Relaxed structures: Ta3Sn

Biaxial strain was applied to Ta3Sn in the (001) plane. Positive strain is tensile. The atoms and the rest of the lattice relaxed, so that the only stress is the imposed one.

Ta3Sn (Pm-3n), relaxed in vdW-DF3-opt1 (Quantum ESPRESSO):
{"group": "Pm-3n", "cell": {"a": 5.271}, "sites": [["Sn", "2a", 0, 0, 0], ["Ta", "6c", 0, 0.5, 0.25]]}

Ta3Sn (Pm-3n), -1.2% biaxial strain in the (001) plane, relaxed in r2SCAN (our DFT code):
{"group": "P4_2/mmc", "cell": {"a": 5.231, "c": 5.35}, "sites": [["Sn", "2c", 0, 0.5, 0], ["Ta", "2e", 0, 0, 0.25], ["Ta", "4k", 0.2471, 0.5, 0.5]]}

Ta3Sn (Pm-3n), -1.2% biaxial strain in the (001) plane, relaxed in vdW-DF3-opt1 (Quantum ESPRESSO):
{"group": "P4_2/mmc", "cell": {"a": 5.207, "c": 5.329}, "sites": [["Sn", "2c", 0, 0.5, 0], ["Ta", "2e", 0, 0, 0.25], ["Ta", "4k", 0.2467, 0.5, 0.5]]}

Ta3Sn (Pm-3n), -1.2% biaxial strain in the (001) plane, relaxed in r2SCAN+SOC (our DFT code):
{"group": "P4_2/mmc", "cell": {"a": 5.23, "c": 5.349}, "sites": [["Sn", "2c", 0, 0.5, 0], ["Ta", "2e", 0, 0, 0.25], ["Ta", "4k", 0.2471, 0.5, 0.5]]}

Ta3Sn (Pm-3n), -1.2% biaxial strain in the (001) plane, relaxed in HSE12s (our DFT code):
{"group": "P4_2/mmc", "cell": {"a": 5.226, "c": 5.333}, "sites": [["Sn", "2c", 0, 0.5, 0], ["Ta", "2e", 0, 0, 0.25], ["Ta", "4k", 0.2485, 0.5, 0.5]]}

Ta3Sn (Pm-3n), -1.2% biaxial strain in the (001) plane, relaxed in HSE06 (our DFT code):
{"group": "P4_2/mmc", "cell": {"a": 5.228, "c": 5.333}, "sites": [["Sn", "2c", 0, 0.5, 0], ["Ta", "2e", 0, 0, 0.25], ["Ta", "4k", 0.2487, 0.5, 0.5]]}

Ta3Sn (Pm-3n), -1.2% biaxial strain in the (001) plane, relaxed in optB88-vdW (SIESTA):
{"group": "P4_2/mmc", "cell": {"a": 5.262, "c": 5.383}, "sites": [["Sn", "2c", 0, 0.5, 0], ["Ta", "2e", 0, 0, 0.25], ["Ta", "4k", 0.2469, 0.5, 0.5]]}

Ta3Sn (Pm-3n), -2.4% biaxial strain in the (001) plane, relaxed in r2SCAN (our DFT code):
{"group": "P4_2/mmc", "cell": {"a": 5.168, "c": 5.395}, "sites": [["Sn", "2c", 0, 0.5, 0], ["Ta", "2e", 0, 0, 0.25], ["Ta", "4k", 0.2455, 0.5, 0.5]]}

Ta3Sn (Pm-3n), -2.4% biaxial strain in the (001) plane, relaxed in PBEsol (our DFT code):
{"group": "P4_2/mmc", "cell": {"a": 5.135, "c": 5.365}, "sites": [["Sn", "2c", 0, 0.5, 0], ["Ta", "2e", 0, 0, 0.25], ["Ta", "4k", 0.2452, 0.5, 0.5]]}

Ta3Sn (Pm-3n), -2.4% biaxial strain in the (001) plane, relaxed in vdW-DF3-opt1 (Quantum ESPRESSO):
{"group": "P4_2/mmc", "cell": {"a": 5.144, "c": 5.377}, "sites": [["Sn", "2c", 0, 0.5, 0], ["Ta", "2e", 0, 0, 0.25], ["Ta", "4k", 0.2451, 0.5, 0.5]]}

Ta3Sn (Pm-3n), -2.4% biaxial strain in the (001) plane, relaxed in r2SCAN+SOC (our DFT code):
{"group": "P4_2/mmc", "cell": {"a": 5.166, "c": 5.395}, "sites": [["Sn", "2c", 0, 0.5, 0], ["Ta", "2e", 0, 0, 0.25], ["Ta", "4k", 0.2455, 0.5, 0.5]]}

Ta3Sn (Pm-3n), -2.4% biaxial strain in the (001) plane, relaxed in HSE12s (our DFT code):
{"group": "P4_2/mmc", "cell": {"a": 5.163, "c": 5.379}, "sites": [["Sn", "2c", 0, 0.5, 0], ["Ta", "2e", 0, 0, 0.25], ["Ta", "4k", 0.2468, 0.5, 0.5]]}

Ta3Sn (Pm-3n), -2.4% biaxial strain in the (001) plane, relaxed in HSE06 (our DFT code):
{"group": "P4_2/mmc", "cell": {"a": 5.164, "c": 5.382}, "sites": [["Sn", "2c", 0, 0.5, 0], ["Ta", "2e", 0, 0, 0.25], ["Ta", "4k", 0.2468, 0.5, 0.5]]}

Ta3Sn (Pm-3n), -2.4% biaxial strain in the (001) plane, relaxed in optB88-vdW (SIESTA):
{"group": "P4_2/mmc", "cell": {"a": 5.198, "c": 5.433}, "sites": [["Sn", "2c", 0, 0.5, 0], ["Ta", "2e", 0, 0, 0.25], ["Ta", "4k", 0.2451, 0.5, 0.5]]}

Ta3Sn (Pm-3n), -3.6% biaxial strain in the (001) plane, relaxed in r2SCAN (our DFT code):
{"group": "P4_2/mmc", "cell": {"a": 5.104, "c": 5.441}, "sites": [["Sn", "2c", 0, 0.5, 0], ["Ta", "2e", 0, 0, 0.25], ["Ta", "4k", 0.2441, 0.5, 0.5]]}

Ta3Sn (Pm-3n), -3.6% biaxial strain in the (001) plane, relaxed in PBEsol (our DFT code):
{"group": "P4_2/mmc", "cell": {"a": 5.072, "c": 5.413}, "sites": [["Sn", "2c", 0, 0.5, 0], ["Ta", "2e", 0, 0, 0.25], ["Ta", "4k", 0.2439, 0.5, 0.5]]}

Ta3Sn (Pm-3n), -3.6% biaxial strain in the (001) plane, relaxed in vdW-DF3-opt1 (Quantum ESPRESSO):
{"group": "P4_2/mmc", "cell": {"a": 5.081, "c": 5.426}, "sites": [["Sn", "2c", 0, 0.5, 0], ["Ta", "2e", 0, 0, 0.25], ["Ta", "4k", 0.2438, 0.5, 0.5]]}

Ta3Sn (Pm-3n), -3.6% biaxial strain in the (001) plane, relaxed in LDA (GPAW):
{"group": "P4_2/mmc", "cell": {"a": 5.027, "c": 5.372}, "sites": [["Sn", "2c", 0, 0.5, 0], ["Ta", "2e", 0, 0, 0.25], ["Ta", "4k", 0.2438, 0.5, 0.5]]}

Ta3Sn (Pm-3n), -3.6% biaxial strain in the (001) plane, relaxed in r2SCAN+SOC (our DFT code):
{"group": "P4_2/mmc", "cell": {"a": 5.103, "c": 5.439}, "sites": [["Sn", "2c", 0, 0.5, 0], ["Ta", "2e", 0, 0, 0.25], ["Ta", "4k", 0.2443, 0.5, 0.5]]}

Ta3Sn (Pm-3n), -3.6% biaxial strain in the (001) plane, relaxed in HSE12s (our DFT code):
{"group": "P4_2/mmc", "cell": {"a": 5.099, "c": 5.432}, "sites": [["Sn", "2c", 0, 0.5, 0], ["Ta", "2e", 0, 0, 0.25], ["Ta", "4k", 0.2446, 0.5, 0.5]]}

Ta3Sn (Pm-3n), -3.6% biaxial strain in the (001) plane, relaxed in HSE06 (our DFT code):
{"group": "P4_2/mmc", "cell": {"a": 5.101, "c": 5.439}, "sites": [["Sn", "2c", 0, 0.5, 0], ["Ta", "2e", 0, 0, 0.25], ["Ta", "4k", 0.2443, 0.5, 0.5]]}

Ta3Sn (Pm-3n), -3.6% biaxial strain in the (001) plane, relaxed in optB88-vdW (SIESTA):
{"group": "P4_2/mmc", "cell": {"a": 5.135, "c": 5.484}, "sites": [["Sn", "2c", 0, 0.5, 0], ["Ta", "2e", 0, 0, 0.25], ["Ta", "4k", 0.2438, 0.5, 0.5]]}

Ta3Sn (Pm-3n), -3.6% biaxial strain in the (001) plane, other dimensions held, relaxed in r2SCAN (our DFT code):
{"group": "P4_2/mmc", "cell": {"a": 5.104, "c": 5.295}, "sites": [["Sn", "2c", 0, 0.5, 0], ["Ta", "2e", 0, 0, 0.25], ["Ta", "4k", 0.2456, 0.5, 0.5]]}

Ta3Sn (Pm-3n), -3.6% biaxial strain in the (001) plane, other dimensions held, relaxed in PBEsol (our DFT code):
{"group": "P4_2/mmc", "cell": {"a": 5.072, "c": 5.261}, "sites": [["Sn", "2c", 0, 0.5, 0], ["Ta", "2e", 0, 0, 0.25], ["Ta", "4k", 0.2455, 0.5, 0.5]]}

Ta3Sn (Pm-3n), -3.6% biaxial strain in the (001) plane, other dimensions held, relaxed in vdW-DF3-opt1 (Quantum ESPRESSO):
{"group": "P4_2/mmc", "cell": {"a": 5.081, "c": 5.271}, "sites": [["Sn", "2c", 0, 0.5, 0], ["Ta", "2e", 0, 0, 0.25], ["Ta", "4k", 0.2455, 0.5, 0.5]]}

Ta3Sn (Pm-3n), -3.6% biaxial strain in the (001) plane, other dimensions held, relaxed in r2SCAN+SOC (our DFT code):
{"group": "P4_2/mmc", "cell": {"a": 5.103, "c": 5.293}, "sites": [["Sn", "2c", 0, 0.5, 0], ["Ta", "2e", 0, 0, 0.25], ["Ta", "4k", 0.2457, 0.5, 0.5]]}

Ta3Sn (Pm-3n), -3.6% biaxial strain in the (001) plane, other dimensions held, relaxed in HSE12s (our DFT code):
{"group": "P4_2/mmc", "cell": {"a": 5.099, "c": 5.29}, "sites": [["Sn", "2c", 0, 0.5, 0], ["Ta", "2e", 0, 0, 0.25], ["Ta", "4k", 0.2469, 0.5, 0.5]]}

Ta3Sn (Pm-3n), -3.6% biaxial strain in the (001) plane, other dimensions held, relaxed in HSE06 (our DFT code):
{"group": "P4_2/mmc", "cell": {"a": 5.101, "c": 5.291}, "sites": [["Sn", "2c", 0, 0.5, 0], ["Ta", "2e", 0, 0, 0.25], ["Ta", "4k", 0.2469, 0.5, 0.5]]}

Ta3Sn (Pm-3n), -3.6% biaxial strain in the (001) plane, other dimensions held, relaxed in optB88-vdW (SIESTA):
{"group": "P4_2/mmc", "cell": {"a": 5.135, "c": 5.326}, "sites": [["Sn", "2c", 0, 0.5, 0], ["Ta", "2e", 0, 0, 0.25], ["Ta", "4k", 0.2456, 0.5, 0.5]]}
